Crystal record: HoFe3B2 (P6/mmm)

This crystal was modelled from HoCo3B2 (P6/mmm) by replacing Co by Fe.

We optimised the atoms and lattice with plane-wave PBEsol in our DFT code, keeping the symmetry. We then ran the hybrid HSE06 (our DFT code) on the result. For comparison we relaxed it with the machine-learned potential MACE-MPA-0.

Computing times, on virtual CPUs of a shared AMD EPYC server
Method | k-points | One run
PBEsol (our DFT code) | 8×8×12 | 1.8 min on 1 CPU
r2SCAN (VASP) | 8×8×12 | not given
MGGAC (VASP) | 8×8×12 | not given
HSE06 (our DFT code) | 7×7×10 | 3.5 min on 8 CPUs
HISS (our DFT code) | 7×7×10 | 4 min on 8 CPUs
MACE-MPA-0 | n/a | under 1 s on 1 CPU
PBEsol+DMFT (w2dynamics) | 22×14×14 | not given
One run is the wall time to compute the 6-atom cell from scratch, at fixed geometry with those k-points, plus any analysis of its bands, orbitals and charges, which differs between methods. DMFT's k-points and times are for primitive cells, which can have fewer atoms, and one run covers its bands and all the iterations of its loop.

PBEsol: Without U the 4f levels lie too near the Fermi level. HSE06: An open 4f shell can settle in one of several states, which need not be the lowest. HSE06 tends to make a metal's bands too wide and its moments too large, so a GGA is often nearer to measurement. Bulk HoFe3B2 was computed with parallel spins. At its relaxed geometry under PBEsol, the lower of two antiparallel starts ends about 25 meV per magnetic atom higher, and no other order was tried.

Property | Method and value
Formation energy (eV/atom) | PBEsol gives −0.424, MACE-MPA-0 gives −0.372
Spin moment per atom (μB) | PBEsol gives 1.12, HSE06 gives 1.69
Volume per atom (Å³) | PBEsol gives 10.64, MACE-MPA-0 gives 11.07
Bulk modulus (GPa) | MACE-MPA-0 gives 190

It has no band gap in PBEsol, and the states at the Fermi level are mainly Fe d and Ho f. It has none in HSE06 or HISS either. Dynamical mean-field theory (PBEsol+DMFT in w2dynamics; U = 6.6 eV and J = 0.82 eV on Fe d; no 4f states) describes the paramagnet at 600 K. Such results depend on U and J. The paramagnet is a Fermi liquid. It has a mass enhancement of 1.8 and no large unscreened d moment.

At 0 K, MACE-MPA-0 finds no imaginary vibration in a supercell of 48 atoms.

The crystal is hexagonal (P6/mmm). Its primitive cell in JSON:
{"lattice_angstrom": [[4.9965, 0.0, 0.0], [-2.4982, 4.3271, 0.0], [0.0, 0.0, 2.9541]], "species": ["B", "B", "Fe", "Fe", "Fe", "Ho"], "fractional": [[0.3333, 0.6667, 0.0], [0.6667, 0.3333, 0.0], [0.5, 0.0, 0.5], [0.5, 0.5, 0.5], [0.0, 0.5, 0.5], [0.0, 0.0, 0.0]]}